Computed properties of Cd2SnSSe2 (P3m1)

Cd2SnSSe2 was built from Pb2SnSSe2 (P3m1; itself made from PbSe by substitution) by replacing Pb by Cd.

How was it computed?
The DFT code relaxed the cell in PBEsol, with the DFT code's soft PAW datasets, plane waves to 420 eV, Gaussian smearing of 0.1 eV. A copy was also relaxed with the machine-learned potential SevenNet-0.

Computing times, on virtual CPUs of a shared Intel Xeon (Granite Rapids) server
Method | k-points | One run
PBEsol | 11×11×4 | 84 s on 1 CPU
SevenNet-0 | n/a | under 1 s on 1 CPU
One run is the wall time to compute the 6-atom cell from scratch, at fixed geometry with those k-points, plus any analysis of its bands, orbitals and charges, which differs between methods.

The density of states is a broadened average over interpolated bands, and can be 20% or more from the value at the Fermi level itself. The formation energy's elemental references include the S8 molecule.

Where are the atoms?
data_Cd2SnSSe2
_symmetry_space_group_name_H-M 'P3m1'
_symmetry_Int_Tables_number 156
_cell_length_a 4.018
_cell_length_b 4.018
_cell_length_c 9.739
_cell_angle_alpha 90
_cell_angle_beta 90
_cell_angle_gamma 120
loop_
_atom_site_label
_atom_site_fract_x
_atom_site_fract_y
_atom_site_fract_z
S1 0.3333 0.6667 0.8482
Se1 0 0 0.4912
Se2 0.6667 0.3333 0.1633
Sn1 0.6667 0.3333 0.6754
Cd1 0 0 0.9967
Cd2 0.3333 0.6667 0.3253

What does the calculation predict?
Property | PBEsol | SevenNet-0
Formation energy (eV/atom) | −0.491 | −0.464
Volume per atom (Å³) | 22.69 | 24.22
Bulk modulus (GPa) | 69 | n/a
Density of states at E_F (states/eV per atom) | 0.09 | n/a
Shear modulus (GPa) | 29 | n/a
Debye temperature from elasticity (K) | 248 | n/a
Highest phonon at Γ (cm⁻¹) | 206 | 214

It has no band gap in PBEsol.

What is known of its stability?
At 0 K, PBEsol finds no imaginary vibration at the zone centre, though SevenNet-0 finds it unstable, with imaginary vibration at the zone centre (down to 53i cm⁻¹).